Computed properties of YCuMoWO8 (P1)

YCuMoWO8 was built from YCuW2O8 (P-1) by replacing 50% of the W by Mo in an ordered pattern.

Method
r2SCAN: meta-GGA DFT (VASP), gave the structure
G0W0@r2SCAN: many-body GW (VASP), at the r2SCAN geometry
PBEsol: plane-wave DFT (GPAW), relaxed for itself

Computing times, on virtual CPUs of a shared AMD EPYC server
Method | k-points | One run
r2SCAN (VASP) | 6×5×5 | not given
PBEsol (GPAW) | 6×5×5 | 4 min on 8 CPUs
mBJ (VASP) | 6×5×5 | not given
HSE06 (Quantum ESPRESSO) | 3×3×3 | not given
G0W0@r2SCAN (VASP) | 3×2×2 | not given
evGW0@r2SCAN (VASP) | 3×2×2 | not given
One run is the wall time to compute the 12-atom cell from scratch, at fixed geometry with those k-points, plus any analysis of its bands, orbitals and charges, which differs between methods.

The G0W0@r2SCAN gap is rough, as its basis and k-mesh aren't fully converged. Spin-orbit coupling is left out of the properties listed below, though the crystal holds W. Optical values are for the mean permittivity over polarisations, from direct transitions, broadened by 0.1 eV or more, and lack excitons, local fields and phonons. They have a k-mesh of their own (8×8×8), which can leave them a few per cent off. For G0W0@r2SCAN they come from the transitions of r2SCAN, all moved by the difference between the direct gaps, which can jump by a few tenths of an eV where that gap changes its k-point or its bands. The onset of absorption is not the band gap. In tests on known crystals, it was typically 23% too low in PBEsol and 8% too low in r2SCAN.

Structure
The crystal is triclinic (P1). Its primitive cell in POSCAR format:
YCuMoWO8
1.0
-4.987 0 -0.0109
2.3879 -5.5364 -0.0211
0.1955 2.3006 5.5607
O Cu Y Mo W
8 1 1 1 1
Direct
0.9848 0.2437 0.7736
0.9944 0.7444 0.2068
0.0337 0.6932 0.6639
0.9611 0.3016 0.3238
0.4527 0.2923 0.5224
0.5467 0.7067 0.478
0.4837 0.2662 0.065
0.5008 0.7288 0.9296
0.543 0.03 0.542
0 0.9967 0.9982
0.2409 0.474 0.6704
0.7583 0.5223 0.3264

Properties
Property | r2SCAN | G0W0@r2SCAN | PBEsol
Band gap (eV) | 1.00 | 1.73 | 0.95
Formation energy (eV/atom) | −2.422 | n/a | −2.241
Volume per atom (Å³) | 12.77 | n/a | 12.57
Onset of strong absorption (10 per μm), in eV | 1.54 | 2.11 | 1.53

In r2SCAN the gap is indirect; the valence edge is mainly Cu d; the conduction edge is mainly Mo d and W d. The self-consistent evGW0@r2SCAN in the program VASP gives a band gap of 1.89 eV.

Stability
At 0 K, the machine-learned potential PET-OMat-S finds no imaginary vibration in a supercell of 24 atoms.